Relaxed structures: Zn2SiO4

Biaxial strain was applied to Zn2SiO4 in the (010) plane. Positive strain is tensile. The atoms and the rest of the lattice relaxed, so that the only stress is the imposed one.

Zn2SiO4 (Pnma), relaxed in r2SCAN:
{"group": "Pnma", "cell": {"a": 10.279, "b": 6.657, "c": 5.064}, "sites": [["O", "4c", 0.0606, 0.75, 0.7618], ["O", "4c", 0.1122, 0.25, 0.6433], ["O", "8d", 0.1629, 0.0497, 0.2051], ["Si", "4c", 0.0921, 0.25, 0.3234], ["Zn", "8d", 0.156, 0.5005, 0.8245]]}

Zn2SiO4 (Pnma), relaxed in PBEsol:
{"group": "Pnma", "cell": {"a": 10.297, "b": 6.647, "c": 5.069}, "sites": [["O", "4c", 0.0607, 0.75, 0.7634], ["O", "4c", 0.1123, 0.25, 0.6436], ["O", "8d", 0.1633, 0.0481, 0.204], ["Si", "4c", 0.0926, 0.25, 0.3222], ["Zn", "8d", 0.1561, 0.5005, 0.824]]}

Zn2SiO4 (Pnma), -1% biaxial strain in the (010) plane, relaxed in r2SCAN:
{"group": "Pnma", "cell": {"a": 10.177, "b": 6.719, "c": 5.014}, "sites": [["O", "4c", 0.0628, 0.75, 0.7602], ["O", "4c", 0.1112, 0.25, 0.6506], ["O", "8d", 0.1616, 0.0504, 0.2103], ["Si", "4c", 0.091, 0.25, 0.3277], ["Zn", "8d", 0.1553, 0.5005, 0.827]]}

Zn2SiO4 (Pnma), -1% biaxial strain in the (010) plane, relaxed in PBEsol:
{"group": "Pnma", "cell": {"a": 10.195, "b": 6.706, "c": 5.019}, "sites": [["O", "4c", 0.0628, 0.75, 0.762], ["O", "4c", 0.1111, 0.25, 0.6514], ["O", "8d", 0.1621, 0.0487, 0.2099], ["Si", "4c", 0.0914, 0.25, 0.327], ["Zn", "8d", 0.1554, 0.5005, 0.8271]]}

Zn2SiO4 (Pnma), -0.5% biaxial strain in the (010) plane, relaxed in r2SCAN:
{"group": "Pnma", "cell": {"a": 10.229, "b": 6.688, "c": 5.039}, "sites": [["O", "4c", 0.0616, 0.75, 0.7611], ["O", "4c", 0.1116, 0.25, 0.6469], ["O", "8d", 0.1623, 0.0501, 0.2077], ["Si", "4c", 0.0916, 0.25, 0.3255], ["Zn", "8d", 0.1556, 0.5005, 0.8258]]}

Zn2SiO4 (Pnma), -0.5% biaxial strain in the (010) plane, relaxed in PBEsol:
{"group": "Pnma", "cell": {"a": 10.246, "b": 6.676, "c": 5.044}, "sites": [["O", "4c", 0.0617, 0.75, 0.7627], ["O", "4c", 0.1118, 0.25, 0.6473], ["O", "8d", 0.1627, 0.0484, 0.2067], ["Si", "4c", 0.092, 0.25, 0.3244], ["Zn", "8d", 0.1558, 0.5005, 0.8254]]}

Zn2SiO4 (Pnma), +0.5% biaxial strain in the (010) plane, relaxed in r2SCAN:
{"group": "Pnma", "cell": {"a": 10.331, "b": 6.625, "c": 5.09}, "sites": [["O", "4c", 0.0595, 0.75, 0.7626], ["O", "4c", 0.1127, 0.25, 0.6397], ["O", "8d", 0.1636, 0.0494, 0.2025], ["Si", "4c", 0.0927, 0.25, 0.3212], ["Zn", "8d", 0.1563, 0.5004, 0.8233]]}

Zn2SiO4 (Pnma), +0.5% biaxial strain in the (010) plane, relaxed in PBEsol:
{"group": "Pnma", "cell": {"a": 10.349, "b": 6.615, "c": 5.095}, "sites": [["O", "4c", 0.0596, 0.75, 0.7641], ["O", "4c", 0.1129, 0.25, 0.6398], ["O", "8d", 0.164, 0.0477, 0.2012], ["Si", "4c", 0.0931, 0.25, 0.3199], ["Zn", "8d", 0.1565, 0.5005, 0.8225]]}

Zn2SiO4 (Pnma), +1% biaxial strain in the (010) plane, relaxed in r2SCAN:
{"group": "Pnma", "cell": {"a": 10.383, "b": 6.593, "c": 5.115}, "sites": [["O", "4c", 0.0584, 0.75, 0.7633], ["O", "4c", 0.1132, 0.25, 0.6362], ["O", "8d", 0.1642, 0.049, 0.2], ["Si", "4c", 0.0932, 0.25, 0.3191], ["Zn", "8d", 0.1566, 0.5005, 0.8221]]}

Zn2SiO4 (Pnma), +1% biaxial strain in the (010) plane, relaxed in PBEsol:
{"group": "Pnma", "cell": {"a": 10.401, "b": 6.584, "c": 5.12}, "sites": [["O", "4c", 0.0586, 0.75, 0.7646], ["O", "4c", 0.1135, 0.25, 0.6362], ["O", "8d", 0.1646, 0.0473, 0.1985], ["Si", "4c", 0.0936, 0.25, 0.3177], ["Zn", "8d", 0.1569, 0.5005, 0.8212]]}

Zn2SiO4 (Pnma), +1% biaxial strain in the (010) plane, other dimensions held, relaxed in r2SCAN:
{"group": "Pnma", "cell": {"a": 10.383, "b": 6.656, "c": 5.115}, "sites": [["O", "4c", 0.0586, 0.75, 0.763], ["O", "4c", 0.1149, 0.25, 0.6334], ["O", "8d", 0.1642, 0.0507, 0.1962], ["Si", "4c", 0.0937, 0.25, 0.3162], ["Zn", "8d", 0.1564, 0.5006, 0.8182]]}

Zn2SiO4 (Pnma), +1% biaxial strain in the (010) plane, other dimensions held, relaxed in PBEsol:
{"group": "Pnma", "cell": {"a": 10.401, "b": 6.646, "c": 5.12}, "sites": [["O", "4c", 0.0588, 0.75, 0.7645], ["O", "4c", 0.1151, 0.25, 0.6335], ["O", "8d", 0.1646, 0.0491, 0.1948], ["Si", "4c", 0.0941, 0.25, 0.3149], ["Zn", "8d", 0.1567, 0.5006, 0.8174]]}
